Relaxed structures: BaNb4O6

In BaNb4O6, one Ba atom in 4 was replaced by Ca or Sr. All runs used one cell of 44 atoms, in which the atoms and the lattice relaxed.

Ca substituting for Ba in BaNb4O6 (P4/mmm), 1 in 4, relaxed in r2SCAN:
44
Lattice="0.0001 8.3759 0.0001 -8.3708 -0.0001 -0.0002 -4.1852 4.188 8.1808" pbc="T T T"
O -4.182 6.291 1.948
O -8.368 2.1 1.978
Nb -6.291 2.086 2.049
O -4.182 2.089 1.978
Nb -2.074 2.086 2.049
O -6.28 4.198 1.968
O -2.084 4.198 1.968
O -8.368 6.33 1.957
O -6.301 8.382 1.964
O -2.063 8.382 1.964
Nb -6.281 6.298 2.071
Nb -2.084 6.298 2.072
Nb -8.368 2.098 4.092
Nb -4.182 2.099 4.08
O -8.368 4.194 4.082
Nb -6.274 4.191 4.078
O -4.182 4.193 4.064
Nb -2.091 4.191 4.078
Nb -8.368 6.287 4.082
Nb -4.182 6.286 4.07
Nb -10.459 8.379 4.084
O -8.368 8.381 4.098
Nb -6.276 8.379 4.084
O -4.182 8.382 4.08
Nb -10.476 6.274 6.113
Nb -6.26 6.274 6.113
Nb -10.466 10.486 6.09
Nb -6.27 10.486 6.09
O -10.488 4.194 6.198
O -6.248 4.194 6.198
O -8.368 6.276 6.184
O -4.182 6.288 6.183
O -10.466 8.385 6.194
O -6.27 8.386 6.194
O -8.368 10.479 6.214
O -4.182 10.518 6.205
Ba -8.368 4.204 8.171
O -10.433 6.313 8.171
O -6.304 6.315 8.171
Ba -4.182 8.314 8.171
Ba -8.367 8.358 8.171
O -10.58 10.555 8.171
O -6.155 10.554 8.171
Ca -4.182 12.087 8.168

Ca substituting for Ba in BaNb4O6 (P4/mmm), 1 in 4, relaxed in PBEsol:
44
Lattice="-0.0001 8.327 -0.0001 -8.3225 0.0001 0.0001 -4.1613 4.1635 8.1325" pbc="T T T"
O -8.32 6.291 1.945
O -4.158 6.253 1.934
O -8.32 2.093 1.965
Nb -6.252 2.077 2.03
O -4.158 2.077 1.965
Nb -2.064 2.077 2.031
O -6.243 4.174 1.955
O -2.074 4.174 1.955
O -6.262 8.334 1.951
O -2.055 8.334 1.951
Nb -6.241 6.26 2.052
Nb -2.075 6.26 2.052
O -4.158 4.17 4.043
Nb -4.158 6.25 4.047
Nb -8.32 2.087 4.067
Nb -4.158 2.088 4.057
O -8.32 4.171 4.057
Nb -6.238 4.168 4.055
Nb -2.079 4.168 4.055
Nb -8.32 6.251 4.057
O -8.32 8.333 4.07
Nb -6.24 8.331 4.059
O -4.158 8.334 4.056
Nb -2.077 8.331 4.059
Nb -10.414 6.241 6.083
O -8.32 6.241 6.149
Nb -6.226 6.241 6.083
O -4.158 6.256 6.149
Nb -10.403 10.424 6.061
Nb -6.237 10.424 6.061
O -10.423 4.17 6.163
O -6.217 4.17 6.163
O -10.404 8.338 6.159
O -6.235 8.338 6.159
O -8.32 10.417 6.18
O -4.158 10.454 6.169
Ba -8.32 4.184 8.123
O -10.363 6.287 8.123
O -6.277 6.287 8.123
Ba -8.32 8.304 8.123
Ba -4.159 8.256 8.123
O -10.519 10.489 8.123
O -6.12 10.489 8.123
Ca -4.157 11.981 8.124

Sr substituting for Ba in BaNb4O6 (P4/mmm), 1 in 4, relaxed in r2SCAN:
{"group": "I4/mmm", "cell": {"a": 8.376, "c": 16.37}, "sites": [["Ba", "2b", 0, 0, 0.5], ["Ba", "4c", 0, 0.5, 0], ["Nb", "16m", 0.2491, 0.2491, 0.1265], ["Nb", "16n", 0, 0.2499, 0.2501], ["O", "4d", 0, 0.5, 0.25], ["O", "4e", 0, 0, 0.2507], ["O", "8h", 0.2469, 0.2469, 0], ["O", "16n", 0, 0.2472, 0.1207], ["O", "16n", 0, 0.2506, 0.3791], ["Sr", "2a", 0, 0, 0]]}

Sr substituting for Ba in BaNb4O6 (P4/mmm), 1 in 4, relaxed in PBEsol:
{"group": "I4/mmm", "cell": {"a": 8.326, "c": 16.265}, "sites": [["Ba", "2b", 0, 0, 0.5], ["Ba", "4c", 0, 0.5, 0], ["Nb", "16m", 0.2492, 0.2492, 0.126], ["Nb", "16n", 0, 0.2499, 0.2501], ["O", "4d", 0, 0.5, 0.25], ["O", "4e", 0, 0, 0.2506], ["O", "8h", 0.2471, 0.2471, 0], ["O", "16n", 0, 0.2474, 0.1205], ["O", "16n", 0, 0.2505, 0.3793], ["Sr", "2a", 0, 0, 0]]}
